Relaxed structures from a DFT study of C on O's site in Ga2O3 (C2/m)

They can include metastable forms and reference structures, such as a clean host or a free molecule. Learned potentials proposed many of the starting structures, and made any amorphous part.

A periodic cell (CGa64O95, charge -1, atomic moments summing to 0.5 μB), relaxed in r2SCAN:
160
Lattice="0 -12.1589 0 10.8679 0 5.6456 -2.7772 -6.0795 11.2817" pbc="T T T"
O -0.286 -10.633 1.379
O -0.283 -7.59 1.38
O -0.283 -4.562 1.38
O -0.286 -1.518 1.379
Ga 0.71 -12.154 1.671
Ga 0.713 -9.112 1.664
Ga 0.717 -6.076 1.667
Ga 0.712 -3.038 1.664
O 3.505 -10.601 2.196
O 3.551 -7.586 2.199
O 3.553 -4.567 2.201
O 3.506 -1.554 2.197
O 1.164 -12.158 3.443
O 1.165 -9.107 3.441
O 1.18 -6.079 3.443
O 1.164 -3.051 3.441
Ga 4.068 -10.639 3.988
Ga 4.029 -7.586 3.976
Ga 4.031 -4.569 3.977
Ga 4.067 -1.516 3.989
O 5.048 -9.068 4.248
C 5.11 -12.157 4.287
O 5.038 -6.078 4.269
O 5.046 -3.087 4.258
Ga 0.824 -13.684 4.597
Ga 6.989 -12.155 4.561
Ga 0.824 -10.633 4.597
Ga 6.95 -9.116 4.603
Ga 0.815 -7.595 4.604
Ga 6.948 -6.077 4.604
Ga 0.816 -4.564 4.603
Ga 6.95 -3.039 4.605
O 2.674 -13.717 5.3
O 8.832 -12.158 5.303
O 2.674 -10.6 5.3
O 8.857 -9.094 5.31
O 2.699 -7.59 5.293
O 8.844 -6.079 5.296
O 2.698 -4.568 5.293
O 8.857 -3.064 5.311
O 0.647 -12.158 5.994
O 6.828 -10.559 6.041
O 0.635 -9.104 6.001
O 6.785 -7.585 6.006
O 0.643 -6.079 6.004
O 6.785 -4.573 6.008
O 0.634 -3.055 6.001
O 6.828 -1.599 6.043
Ga 2.545 -12.158 6.661
Ga 8.672 -10.625 6.705
Ga 2.531 -9.123 6.688
Ga 8.673 -7.596 6.693
Ga 2.534 -6.079 6.693
Ga 8.674 -4.564 6.694
Ga 2.53 -3.036 6.688
Ga 8.672 -1.533 6.705
O -1.682 -13.67 7.017
O 4.457 -12.16 7.012
O -1.681 -10.638 7.017
O 4.442 -9.118 7.022
O -1.692 -7.593 7.018
O 4.442 -6.079 7.026
O -1.692 -4.557 7.018
O 4.439 -3.043 7.026
Ga -0.694 -15.196 7.306
Ga 5.457 -13.686 7.287
Ga -0.677 -12.154 7.303
Ga 5.458 -10.634 7.288
Ga -0.694 -9.111 7.306
Ga 5.443 -7.601 7.302
Ga -0.694 -6.074 7.306
Ga 5.443 -4.558 7.303
O 2.174 -13.672 7.848
O 2.175 -10.646 7.848
O 8.319 -12.158 7.858
O 8.328 -9.102 7.869
O 2.176 -7.6 7.853
O 8.31 -6.08 7.855
O 2.174 -4.56 7.853
O 8.329 -3.057 7.869
O -0.211 -15.2 9.076
O 5.912 -13.679 9.076
O -0.207 -12.158 9.077
O 5.912 -10.639 9.076
O -0.211 -9.116 9.076
O 5.913 -7.599 9.081
O -0.215 -6.079 9.077
O 5.914 -4.561 9.081
Ga 2.653 -13.68 9.616
Ga 8.789 -12.162 9.627
Ga 2.653 -10.644 9.616
Ga 8.788 -9.117 9.637
Ga 2.646 -7.602 9.629
Ga 8.774 -6.083 9.627
Ga 2.645 -4.562 9.629
Ga 8.789 -3.048 9.637
O 3.646 -15.201 9.911
O 9.778 -13.683 9.923
O 3.65 -12.162 9.912
O 9.779 -10.639 9.923
O 3.646 -9.121 9.912
O 9.776 -7.593 9.926
O 3.643 -6.081 9.919
O 9.776 -4.571 9.926
Ga -0.572 -16.719 10.241
Ga 5.555 -15.198 10.236
Ga -0.571 -13.679 10.235
Ga 5.558 -12.16 10.232
Ga -0.571 -10.637 10.235
Ga 5.554 -9.12 10.237
Ga -0.572 -7.597 10.241
Ga 5.551 -6.08 10.242
O 1.313 -16.721 10.934
O 7.443 -15.197 10.932
O 1.319 -13.678 10.926
O 7.446 -12.158 10.929
O 1.319 -10.638 10.926
O 7.442 -9.12 10.932
O 1.313 -7.595 10.933
O 7.438 -6.079 10.932
O -0.749 -15.187 11.622
O 5.387 -13.677 11.64
O -0.739 -12.157 11.628
O 5.388 -10.638 11.64
O -0.749 -9.127 11.622
O 5.383 -7.598 11.639
O -0.747 -6.078 11.632
O 5.383 -4.558 11.639
Ga 1.142 -15.195 12.332
Ga 7.276 -13.674 12.33
Ga 1.149 -12.156 12.324
Ga 7.277 -10.64 12.33
Ga 1.142 -9.117 12.332
Ga 7.266 -7.6 12.334
Ga 7.266 -4.556 12.334
Ga 1.131 -6.078 12.38
O 3.056 -15.197 12.663
O 3.058 -12.154 12.66
O 3.055 -9.111 12.665
O 3.059 -6.075 12.701
Ga 4.067 -16.707 12.981
Ga 4.053 -13.676 12.957
Ga 4.055 -10.631 12.958
Ga 4.067 -7.6 12.983
O 6.934 -15.188 13.483
O 6.918 -12.157 13.489
O 6.934 -9.127 13.484
O 6.922 -6.078 13.486
O 4.683 -16.652 14.704
O 4.549 -13.664 14.724
O 4.547 -10.647 14.725
O 4.682 -7.66 14.706
Ga 7.381 -15.201 15.263
Ga 7.39 -12.162 15.264
Ga 7.381 -9.122 15.264
Ga 7.377 -6.082 15.264
O 8.384 -16.722 15.549
O 8.39 -13.681 15.543
O 8.39 -10.641 15.543
O 8.383 -7.6 15.549

A periodic cell (CGa64O95, charge +1, atomic moments summing to 0.7 μB), relaxed in r2SCAN:
160
Lattice="0 -12.1589 0 10.8679 0 5.6456 -2.7772 -6.0795 11.2817" pbc="T T T"
O -0.265 -10.63 1.379
O -0.291 -7.592 1.372
O -0.29 -4.56 1.371
O -0.265 -1.523 1.378
Ga 0.721 -12.155 1.675
Ga 0.718 -9.1 1.667
Ga 0.711 -6.075 1.666
Ga 0.719 -3.052 1.665
O 3.556 -7.59 2.206
O 3.557 -4.563 2.205
O 3.616 -10.643 2.28
O 3.608 -1.513 2.277
O 1.166 -9.105 3.442
O 1.175 -6.078 3.443
O 1.164 -3.052 3.442
O 1.15 -12.159 3.453
Ga 4.022 -7.575 3.981
Ga 4.019 -4.579 3.98
Ga 4.082 -10.601 4.065
Ga 4.07 -1.556 4.063
O 5.058 -9.056 4.268
O 5.044 -6.077 4.267
O 5.052 -3.098 4.275
Ga 0.772 -13.697 4.579
Ga 7.072 -12.151 4.612
Ga 0.777 -10.62 4.578
Ga 6.966 -9.088 4.592
Ga 0.804 -7.591 4.602
Ga 6.954 -6.076 4.593
Ga 0.802 -4.566 4.603
Ga 6.961 -3.062 4.593
C 4.861 -12.162 4.975
O 2.623 -13.705 5.304
O 8.894 -12.156 5.287
O 2.63 -10.615 5.301
O 8.855 -9.109 5.281
O 2.692 -7.596 5.296
O 8.84 -6.077 5.29
O 2.691 -4.561 5.297
O 8.854 -3.046 5.281
O 0.56 -12.157 5.991
O 6.854 -10.609 6
O 0.625 -9.11 6.009
O 6.784 -7.592 5.997
O 0.639 -6.079 6.007
O 6.784 -4.563 5.997
O 0.62 -3.049 6.01
O 6.852 -1.549 6
O 4.654 -12.161 6.415
Ga 2.379 -12.16 6.631
Ga 8.719 -10.622 6.699
Ga 2.518 -9.115 6.684
Ga 8.672 -7.59 6.689
Ga 2.52 -6.079 6.697
Ga 8.672 -4.566 6.689
Ga 2.513 -3.044 6.684
Ga 8.719 -1.534 6.697
O -1.715 -13.69 7.021
O -1.714 -10.62 7.021
O 4.451 -9.122 6.983
O -1.703 -7.589 7.025
O 4.431 -6.08 7.016
O -1.706 -4.563 7.025
O 4.446 -3.038 6.992
Ga -0.71 -15.205 7.315
Ga 5.519 -13.751 7.267
Ga -0.757 -12.155 7.321
Ga 5.519 -10.572 7.266
Ga -0.706 -9.106 7.313
Ga 5.438 -7.587 7.294
Ga -0.697 -6.074 7.313
Ga 5.438 -4.572 7.293
O 2.262 -13.641 7.833
O 8.321 -12.158 7.833
O 2.27 -10.678 7.831
O 8.303 -9.113 7.847
O 8.3 -6.078 7.85
O 8.302 -3.044 7.845
O 2.179 -7.608 7.855
O 2.176 -4.552 7.855
O 5.875 -13.649 9.038
O 5.874 -10.667 9.037
O -0.189 -15.194 9.079
O -0.194 -12.158 9.067
O -0.187 -9.122 9.077
O 5.904 -7.603 9.071
O -0.198 -6.078 9.086
O 5.904 -4.554 9.07
Ga 2.65 -13.677 9.63
Ga 8.764 -12.159 9.616
Ga 2.653 -10.643 9.631
Ga 8.764 -9.106 9.624
Ga 2.643 -7.599 9.632
Ga 8.766 -6.081 9.624
Ga 2.642 -4.56 9.631
Ga 8.76 -3.054 9.623
O 3.668 -12.161 9.849
O 3.643 -15.198 9.902
O 9.745 -13.687 9.906
O 9.749 -10.632 9.906
O 3.644 -9.12 9.901
O 9.765 -7.595 9.92
O 3.637 -6.08 9.934
O 9.763 -4.564 9.919
Ga -0.547 -16.713 10.246
Ga 5.54 -15.201 10.232
Ga -0.558 -13.675 10.239
Ga -0.558 -10.641 10.238
Ga 5.542 -9.115 10.231
Ga -0.548 -7.603 10.244
Ga 5.55 -6.077 10.234
Ga 5.549 -12.158 10.254
O 7.416 -15.195 10.921
O 1.324 -13.676 10.933
O 7.427 -12.157 10.92
O 1.326 -10.639 10.931
O 7.417 -9.119 10.92
O 7.428 -6.078 10.931
O 1.328 -16.72 10.961
O 1.327 -7.595 10.962
O -0.719 -15.199 11.649
O 5.375 -13.676 11.62
O -0.737 -12.156 11.631
O 5.375 -10.637 11.619
O -0.72 -9.115 11.646
O 5.376 -7.594 11.634
O 5.375 -4.559 11.635
O -0.72 -6.077 11.656
Ga 7.255 -13.682 12.332
Ga 1.144 -12.156 12.325
Ga 7.256 -10.63 12.332
Ga 7.261 -7.592 12.332
Ga 7.257 -4.561 12.332
Ga 1.153 -15.202 12.357
Ga 1.153 -9.112 12.355
Ga 1.143 -6.078 12.373
O 3.059 -12.153 12.638
O 3.062 -15.188 12.662
O 3.062 -9.117 12.663
O 3.04 -6.074 12.747
Ga 4.049 -16.709 12.941
Ga 4.053 -13.668 12.947
Ga 4.053 -10.636 12.947
Ga 4.052 -7.596 12.942
O 6.896 -15.202 13.491
O 6.909 -12.156 13.486
O 6.894 -9.11 13.491
O 6.897 -6.077 13.5
O 4.486 -16.724 14.731
O 4.554 -13.666 14.71
O 4.551 -10.642 14.712
O 4.479 -7.581 14.733
Ga 7.449 -6.08 15.249
Ga 7.411 -15.193 15.257
Ga 7.394 -12.16 15.263
Ga 7.409 -9.126 15.257
O 8.405 -13.674 15.545
O 8.404 -10.644 15.543
O 8.416 -16.708 15.552
O 8.416 -7.61 15.551

A periodic cell (CGa64O95, charge +3, atomic moments summing to 0.8 μB), relaxed in r2SCAN:
160
Lattice="0 -12.1589 0 10.8679 0 5.6456 -2.7772 -6.0795 11.2817" pbc="T T T"
O -0.285 -10.647 1.401
O -0.31 -7.609 1.391
O -0.307 -4.541 1.387
O -0.199 -1.526 1.411
Ga 0.752 -12.133 1.693
Ga 0.714 -9.114 1.668
Ga 0.679 -6.081 1.665
Ga 0.756 -3.072 1.701
O 3.509 -10.575 2.083
O 3.54 -7.587 2.224
O 3.565 -4.541 2.176
O 3.782 -1.134 2.63
O 1.207 -9.139 3.448
O 1.185 -6.072 3.436
O 1.22 -12.155 3.468
O 1.225 -3.034 3.468
C 4.185 -12.717 3.606
Ga 3.828 -10.621 3.873
Ga 4.045 -7.629 3.991
Ga 3.995 -4.587 3.959
O 4.971 -9.218 4.242
O 5.12 -3.17 4.235
O 5.026 -6.099 4.254
Ga 7.018 -3.116 4.518
Ga 0.805 -13.68 4.593
Ga 7.188 -12.164 4.61
Ga 0.769 -10.643 4.624
Ga 6.894 -9.145 4.624
Ga 0.825 -7.601 4.59
Ga 6.932 -6.108 4.611
Ga 0.81 -4.561 4.604
O 8.928 -12.215 5.321
O 2.684 -10.664 5.313
O 8.8 -9.166 5.307
O 2.708 -7.603 5.299
O 8.815 -6.087 5.319
O 2.708 -4.537 5.311
O 8.816 -2.966 5.291
Ga 4.531 -1.782 5.255
O 2.684 -13.711 5.44
O 6.501 -1.448 5.84
O 0.617 -12.17 6.003
O 6.763 -10.703 5.968
O 0.647 -9.126 6.01
O 6.75 -7.629 5.999
O 0.657 -6.073 6.002
O 6.795 -4.557 5.994
O 0.594 -3.041 6.003
Ga 2.459 -12.173 6.748
Ga 8.679 -10.629 6.734
Ga 2.531 -9.108 6.685
Ga 8.646 -7.609 6.709
Ga 2.546 -6.076 6.669
Ga 8.648 -4.581 6.724
Ga 8.833 -1.543 6.715
Ga 2.39 -3.032 6.777
O 4.489 -12.241 6.862
O -1.722 -13.667 7.005
O -1.687 -10.608 7.045
O 4.439 -9.113 7.011
O 4.449 -6.039 7.022
O -1.695 -4.586 7.048
O 4.522 -2.878 6.959
O -1.689 -7.592 7.053
Ga -0.756 -15.192 7.297
Ga -0.73 -12.152 7.301
Ga 5.416 -10.64 7.276
Ga -0.675 -9.101 7.335
Ga 5.424 -7.579 7.311
Ga -0.663 -6.086 7.318
Ga 5.447 -4.515 7.286
Ga 5.651 -13.586 7.537
O 8.258 -12.212 7.816
O 2.21 -10.64 7.847
O 8.252 -3.004 7.829
O 2.131 -13.671 7.926
O 8.275 -9.132 7.866
O 2.18 -7.589 7.86
O 8.285 -6.09 7.871
O 2.207 -4.559 7.855
O -0.22 -15.169 9.05
O -0.231 -12.161 9.066
O 5.878 -10.661 9.055
O -0.187 -9.113 9.118
O 5.902 -7.594 9.079
O -0.201 -6.083 9.105
O 5.882 -4.523 9.071
O 6.057 -13.658 9.238
Ga 8.737 -12.174 9.622
Ga 2.699 -10.652 9.603
Ga 8.775 -9.12 9.64
Ga 2.667 -7.595 9.621
Ga 8.79 -6.088 9.642
Ga 2.728 -4.538 9.602
Ga 8.751 -3.041 9.627
Ga 2.653 -13.671 9.676
O 3.697 -15.168 9.882
O 9.765 -13.681 9.871
O 3.693 -12.171 9.873
O 9.754 -10.659 9.886
O 9.786 -7.609 9.926
O 9.77 -4.55 9.893
O 3.64 -9.117 9.951
O 3.649 -6.078 9.955
Ga -0.573 -16.671 10.184
Ga -0.607 -13.668 10.219
Ga -0.589 -10.664 10.209
Ga 5.568 -9.115 10.224
Ga 5.574 -6.076 10.227
Ga 5.576 -15.213 10.321
Ga 5.566 -12.12 10.336
Ga -0.564 -7.597 10.267
O 1.333 -16.654 10.842
O 1.3 -13.657 10.943
O 1.332 -10.682 10.878
O 7.433 -9.111 10.938
O 7.441 -6.079 10.939
O 7.453 -15.222 10.97
O 7.45 -12.12 10.969
O 1.364 -7.592 11.031
O -0.756 -15.177 11.605
O -0.755 -12.136 11.634
O 5.376 -10.614 11.643
O 5.38 -7.588 11.636
O 5.383 -13.668 11.684
O -0.661 -9.076 11.705
O -0.691 -6.101 11.664
O 5.383 -4.563 11.651
Ga 1.202 -5.92 12.126
Ga 1.228 -9.262 12.171
Ga 1.134 -15.118 12.294
Ga 1.122 -12.176 12.344
Ga 7.271 -7.594 12.333
Ga 7.25 -13.675 12.381
Ga 7.278 -10.621 12.356
Ga 7.278 -4.569 12.352
O 3.043 -15.181 12.636
O 3.042 -12.15 12.644
O 3.032 -9.102 12.711
O 3.02 -6.047 12.697
Ga 4.045 -16.689 12.935
Ga 4.049 -10.641 12.949
Ga 4.048 -7.572 12.915
Ga 4.037 -13.666 12.975
O 6.888 -15.215 13.517
O 6.902 -12.14 13.51
O 6.887 -9.099 13.507
O 6.886 -6.084 13.516
O 4.421 -16.768 14.733
O 4.49 -13.72 14.747
O 4.601 -10.697 14.697
O 4.451 -7.574 14.711
Ga 7.481 -6.083 15.244
Ga 7.363 -15.193 15.289
Ga 7.362 -12.146 15.283
Ga 7.403 -9.108 15.262
O 8.396 -16.7 15.578
O 8.357 -13.67 15.559
O 8.374 -10.628 15.588
O 8.416 -7.614 15.59

A periodic cell (CGa32O47, charge +2), relaxed in r2SCAN:
80
Lattice="7.5168 1.5199 -5.6385 -6.1282 7.5993 -0.0024 4.7396 7.5993 5.6432" pbc="T T T"
O 3.425 6.048 -5.318
Ga 5.352 6.11 -4.582
Ga 5.377 3.068 -4.534
O 7.269 3.049 -4.219
O 1.115 7.618 -4.183
Ga 2.107 6.076 -3.994
Ga 2.138 9.123 -3.964
O 4.876 7.605 -3.46
O 4.954 1.534 -3.438
O 4.978 4.607 -3.439
O 2.578 3.04 -2.252
O 2.577 6.106 -2.215
O 9.049 7.449 -2.181
O 2.699 9.268 -2.166
O 2.753 12.074 -2.18
Ga 4.301 10.763 -1.992
Ga 5.427 4.684 -1.687
Ga 5.414 7.771 -1.699
Ga -0.701 9.153 -1.689
Ga -0.66 6.132 -1.637
O 6.249 10.631 -1.47
O 0.34 4.623 -1.379
O 6.456 6.204 -1.434
C 6.548 9.399 -1.415
O 0.24 10.71 -1.39
O 0.325 7.665 -1.322
Ga 2.231 1.514 -1.086
Ga 2.228 4.566 -1.087
Ga 2.231 7.605 -1.038
Ga 8.491 9.136 -1.003
Ga 8.273 6.064 -0.898
Ga 1.982 10.618 -0.777
O 4.112 4.584 -0.388
O -2.026 6.072 -0.369
O 4.084 7.628 -0.365
O -2.029 9.085 -0.408
O -1.911 3.092 -0.302
O 10.294 9.125 -0.314
O 4.066 13.617 -0.281
O 3.911 10.649 -0.226
O 2.043 3.073 0.295
O -4.132 7.553 0.29
O 2.063 6.099 0.355
O 8.211 7.589 0.381
O 1.97 9.072 0.412
O 8.272 10.722 0.383
O 1.933 12.181 0.417
Ga -2.187 10.628 0.917
Ga 3.952 6.109 0.974
Ga -2.208 7.536 0.963
Ga 3.926 9.121 1.08
Ga 3.942 12.157 1.114
Ga 3.958 15.198 1.109
O 5.889 9.129 1.192
O 5.829 6.09 1.326
O 5.871 12.163 1.256
O -0.327 10.565 1.4
O -0.243 4.568 1.459
O -0.317 7.535 1.632
Ga 6.832 7.601 1.647
Ga 6.861 10.655 1.614
Ga 0.757 3.044 1.654
Ga 0.799 6.053 1.708
Ga 0.57 12.136 1.717
Ga 0.691 9.079 1.773
O -2.709 9.097 1.967
O 3.632 4.518 2.12
O 3.612 7.602 2.211
O 3.604 10.65 2.242
O 3.58 13.681 2.243
O 1.107 15.152 3.422
O 1.409 9.176 3.454
O 1.032 12.093 3.477
Ga -2.717 12.665 3.792
Ga 4.102 7.709 3.99
Ga 4.106 10.706 3.995
O 5.09 9.189 4.251
O -1.233 13.666 4.251
Ga 0.711 13.642 4.598
Ga 1.025 10.61 4.66

A periodic cell (CGa32O47, charge +2), relaxed in r2SCAN:
80
Lattice="7.5168 1.5199 -5.6385 -6.1282 7.5993 -0.0024 4.7396 7.5993 5.6432" pbc="T T T"
O 3.437 6.045 -5.296
Ga 5.372 3.063 -4.554
Ga 5.322 6.068 -4.626
O 7.269 3.064 -4.304
O 1.134 7.597 -4.24
Ga 8.262 4.576 -3.967
Ga 2.127 6.076 -3.978
Ga 2.111 9.134 -3.981
O 4.99 1.517 -3.459
O 4.946 4.566 -3.447
O 5.086 7.575 -3.427
O 2.547 3.004 -2.306
O 2.618 6.106 -2.205
O 8.262 7.676 -2.222
O 2.56 9.17 -2.198
O 2.624 12.152 -2.205
Ga 6.22 7.564 -1.98
Ga 5.373 4.544 -1.668
Ga -0.688 6.072 -1.671
Ga -0.706 9.097 -1.673
Ga 5.212 10.508 -1.573
Ga 5.454 13.581 -1.649
O 0.297 7.587 -1.356
O 0.259 10.629 -1.39
O 6.364 12.013 -1.354
O 0.34 4.577 -1.348
O 6.505 5.909 -1.318
Ga 2.242 1.517 -1.07
Ga 2.247 4.552 -1.114
Ga 2.212 7.648 -1.127
Ga 8.377 5.988 -0.979
Ga 8.595 9.139 -0.999
Ga 2.123 10.676 -1.029
C 5.507 8.745 -0.607
O -2.042 6.061 -0.393
O -2.046 9.107 -0.367
O 10.353 9.098 -0.37
O 4.097 13.715 -0.368
O 4.067 4.578 -0.343
O 4.285 8.037 -0.323
O 3.903 10.772 -0.238
O 2.045 3.046 0.316
O 2.152 6.21 0.316
O -4.096 7.57 0.323
O 8.237 7.628 0.316
O 8.213 10.581 0.31
O 1.912 9.112 0.366
O 1.99 12.197 0.418
O 5.933 9.064 0.821
Ga -2.25 7.583 1.023
Ga 3.947 6.053 1.105
Ga 3.656 9.193 1.143
Ga -2.258 10.622 1.076
Ga 3.897 12.175 1.093
Ga 3.998 15.188 1.061
O -0.25 4.578 1.362
O 5.816 6.105 1.377
O -0.357 7.582 1.402
O -0.369 10.663 1.383
O 5.832 12.167 1.383
Ga 0.745 6.117 1.498
Ga 6.904 7.562 1.598
Ga 6.848 10.662 1.562
Ga 0.567 9.128 1.663
Ga 0.646 12.16 1.679
O 3.497 4.565 2.235
O 3.566 7.604 2.223
O -2.583 9.077 2.227
O 3.561 13.693 2.209
O 3.589 10.656 2.292
O 1.102 9.067 3.428
O 1.151 12.11 3.433
O 1.147 15.203 3.375
Ga 4.174 7.563 3.966
Ga 4.088 10.641 4.058
O 5.106 9.117 4.17
O -1.06 13.6 4.248
Ga 0.781 10.614 4.585
Ga 0.834 13.65 4.569
O 2.709 10.611 5.295

A periodic cell (CGa32O47, charge +3, atomic moments summing to 0.8 μB), relaxed in r2SCAN:
80
Lattice="7.5168 1.5199 -5.6385 -6.1282 7.5993 -0.0024 4.7396 7.5993 5.6432" pbc="T T T"
O 3.454 6.038 -5.306
Ga 5.317 6.003 -4.637
Ga 5.35 2.963 -4.506
O 7.249 2.966 -4.294
O 1.12 7.536 -4.215
Ga 2.188 6.051 -3.956
Ga 8.213 4.494 -3.94
Ga 2.116 9.055 -3.941
O 4.914 1.44 -3.458
O 4.984 7.541 -3.505
O 4.953 4.484 -3.43
O 8.628 7.49 -2.271
O 2.85 6.133 -2.177
O 2.586 9.043 -2.162
O 2.506 12.121 -2.174
O 2.581 3.032 -2.101
Ga 4.778 7.024 -1.825
Ga -0.73 5.986 -1.712
Ga -0.755 9.008 -1.669
Ga 5.446 4.389 -1.638
O 0.377 4.492 -1.485
Ga 5.538 10.611 -1.5
O 6.287 6.019 -1.409
O 0.269 7.499 -1.399
O 0.302 10.489 -1.399
O 6.422 12.227 -1.438
Ga 8.514 8.974 -1.183
Ga 2.194 10.589 -1.058
Ga 8.228 6.025 -1.045
Ga 2.098 7.588 -0.974
Ga 2.27 1.493 -0.92
Ga 2.295 4.532 -0.904
O -2.011 6.01 -0.374
O 10.242 9.126 -0.361
O 4.073 13.668 -0.384
O 4.139 4.544 -0.296
O 4.072 7.616 -0.27
O -2.002 9.082 -0.282
O 4.067 10.594 -0.315
C 6.874 9.815 -0.104
O 2.036 6.058 0.345
O 8.222 7.506 0.3
O 7.831 10.673 0.332
O -4.057 7.572 0.392
O 1.98 9.099 0.4
O 2.023 12.094 0.363
O 2.092 2.993 0.465
Ga 3.904 12.217 0.949
Ga 3.807 9.084 0.995
O 6.199 9.238 1.017
Ga 3.973 15.132 1.034
Ga 3.983 6.075 1.11
Ga -2.188 7.576 1.075
Ga -2.188 10.606 1.188
O -0.298 4.457 1.254
O 5.808 12.246 1.346
O 5.891 6.125 1.414
O -0.305 7.539 1.405
O -0.298 10.647 1.386
Ga 0.643 5.991 1.595
Ga 7.007 7.568 1.682
Ga 0.615 9.095 1.674
Ga 0.697 12.161 1.681
O 3.552 4.592 2.228
O 3.666 7.637 2.232
O 4.01 10.558 2.244
O 3.488 13.64 2.183
Ga 6.036 10.723 2.288
O -2.442 9.025 2.354
O 1.136 9.068 3.438
O 1.271 12.118 3.426
O 1.192 15.226 3.464
Ga 4.14 7.611 4.01
Ga -2.1 12.201 3.989
Ga 3.991 10.602 4.149
O 5.124 9.15 4.227
O -1.047 13.68 4.299
Ga 0.757 10.647 4.568
Ga 0.862 13.653 4.592
O 2.615 10.498 5.326

A periodic cell (CGa32O47, charge +4), relaxed in HSE06:
80
Lattice="7.5168 1.5199 -5.6385 -6.1282 7.5993 -0.0024 4.7396 7.5993 5.6432" pbc="T T T"
O 3.455 5.979 -5.311
Ga 5.299 5.991 -4.616
Ga 5.493 2.963 -4.448
O 7.347 2.97 -4.295
O 1.173 7.526 -4.224
Ga 2.187 6.013 -3.964
Ga 8.257 4.523 -3.941
Ga 2.174 9.035 -3.935
O 4.991 1.445 -3.468
O 4.952 7.534 -3.514
O 4.993 4.462 -3.42
O 8.61 7.514 -2.292
O 2.833 6.12 -2.181
O 2.492 12.154 -2.17
O 2.581 3.06 -2.099
O 2.578 9.051 -2.149
Ga 4.763 7.037 -1.826
Ga -0.722 5.977 -1.722
Ga -0.725 9.004 -1.665
Ga 5.459 4.403 -1.625
O 0.34 4.44 -1.513
Ga 5.443 10.616 -1.513
O 6.271 6.043 -1.423
O 0.269 7.483 -1.404
O 0.3 10.501 -1.392
O 6.403 12.189 -1.379
Ga 8.748 8.99 -1.231
Ga 8.206 6.065 -1.06
Ga 2.178 10.612 -1.07
Ga 2.094 7.586 -0.977
Ga 2.306 1.516 -0.929
Ga 2.334 4.545 -0.888
O -2.01 5.973 -0.391
O 10.381 9.13 -0.368
O 4.08 13.707 -0.382
O 4.164 4.562 -0.285
O 4.05 7.617 -0.274
O -1.983 9.083 -0.294
O 4.006 10.624 -0.304
C 6.602 9.847 0.038
O 8.216 7.616 0.243
O 7.753 10.281 0.217
O 2.028 6.046 0.342
O 2.004 12.151 0.349
O -4.035 7.573 0.37
O 1.958 9.091 0.406
O 2.124 3.012 0.466
Ga 3.881 12.236 0.935
Ga 3.76 9.087 1.012
Ga 4.033 15.136 1.036
Ga 4.002 6.089 1.118
Ga -2.189 7.571 1.067
O 6.032 9.251 1.083
O -0.304 4.447 1.238
Ga -2.174 10.619 1.186
O 5.918 6.158 1.405
O -0.321 7.531 1.388
O -0.294 10.653 1.41
O 5.802 12.198 1.354
Ga 0.625 5.99 1.573
Ga 7.064 7.567 1.674
Ga 0.584 9.085 1.656
Ga 0.688 12.177 1.659
O 3.607 4.6 2.24
O 3.667 7.636 2.247
O 3.5 13.663 2.17
O -2.44 9.029 2.342
O 3.918 10.571 2.27
Ga 5.872 10.802 2.497
O 1.08 9.059 3.435
O 1.266 12.12 3.402
O 1.19 15.244 3.452
Ga 4.268 7.61 3.981
Ga -2.079 12.195 4.003
O 5.148 9.205 4.183
Ga 3.901 10.577 4.177
O -0.997 13.656 4.29
Ga 0.745 10.675 4.499
Ga 0.893 13.655 4.583
O 2.549 10.421 5.344

A periodic cell (CGa32O47, charge +3, net moment 1 μB), relaxed in HSE06:
80
Lattice="7.5168 1.5199 -5.6385 -6.1282 7.5993 -0.0024 4.7396 7.5993 5.6432" pbc="T T T"
O 3.481 6.057 -5.242
Ga 5.383 5.866 -4.802
Ga 5.312 2.981 -4.584
O 7.227 3.011 -4.282
O 1.183 7.58 -4.248
Ga 8.224 4.534 -3.996
Ga 2.131 6.037 -3.948
Ga 2.128 9.127 -3.938
O 4.904 1.434 -3.497
O 4.948 4.525 -3.496
O 5.188 8.015 -2.979
O 2.509 3.049 -2.283
O 2.574 6.088 -2.184
O 8.583 7.608 -2.242
O 2.568 9.109 -2.168
O 2.646 12.096 -2.246
C 5.561 8.589 -2.015
Ga 5.195 10.693 -1.781
Ga 5.373 4.55 -1.71
Ga -0.723 6.075 -1.674
Ga -0.683 9.113 -1.74
O 0.263 4.566 -1.378
O 6.493 5.948 -1.396
O 0.265 7.589 -1.396
O 0.272 10.635 -1.447
O 6.347 12.084 -1.384
Ga 2.183 4.571 -1.076
Ga 8.39 6.002 -1.145
Ga 8.571 9.091 -1.07
Ga 2.215 1.607 -1.036
Ga 2.183 7.591 -1.05
Ga 2.15 10.625 -1.024
O 4.07 4.601 -0.366
Ga 5.902 7.324 -0.373
O -2.022 9.204 -0.443
O 4.073 13.743 -0.369
O -2.011 6.04 -0.258
O 10.297 9.05 -0.33
O 4.064 10.624 -0.341
O 4.058 7.554 -0.167
O 7.893 7.666 0.189
O 2.023 3.082 0.317
O 8.158 10.582 0.292
O 2.058 12.159 0.349
O 1.956 6.087 0.367
O -4.038 7.561 0.423
O 2.001 9.11 0.36
Ga -2.169 7.78 0.837
Ga -2.175 10.759 0.991
Ga 3.911 12.139 1.044
Ga 3.845 9.096 1.102
Ga 4.088 15.144 1.055
Ga 3.737 6.125 1.158
O 5.882 9.026 1.223
O 5.921 6.246 1.327
O -0.36 7.631 1.347
O -0.28 10.716 1.345
O 5.824 12.17 1.344
O -0.347 4.524 1.401
Ga 0.592 6.086 1.622
Ga 0.636 9.153 1.611
Ga 6.792 10.63 1.578
Ga 0.717 12.225 1.645
Ga 7.051 7.685 1.879
O -2.566 9.229 2.065
O 3.597 4.607 2.234
O 3.598 10.621 2.199
O 3.522 13.694 2.185
O 3.511 7.623 2.325
O 1.007 9.042 3.406
O 1.117 12.148 3.446
O 1.262 15.197 3.595
Ga 4.089 10.616 3.948
Ga 4.147 7.582 4.024
Ga -2.055 12.152 4.001
O 5.091 9.113 4.256
O -1.043 13.649 4.293
Ga 0.748 10.575 4.531
Ga 0.823 13.632 4.687
O 2.693 10.535 5.188
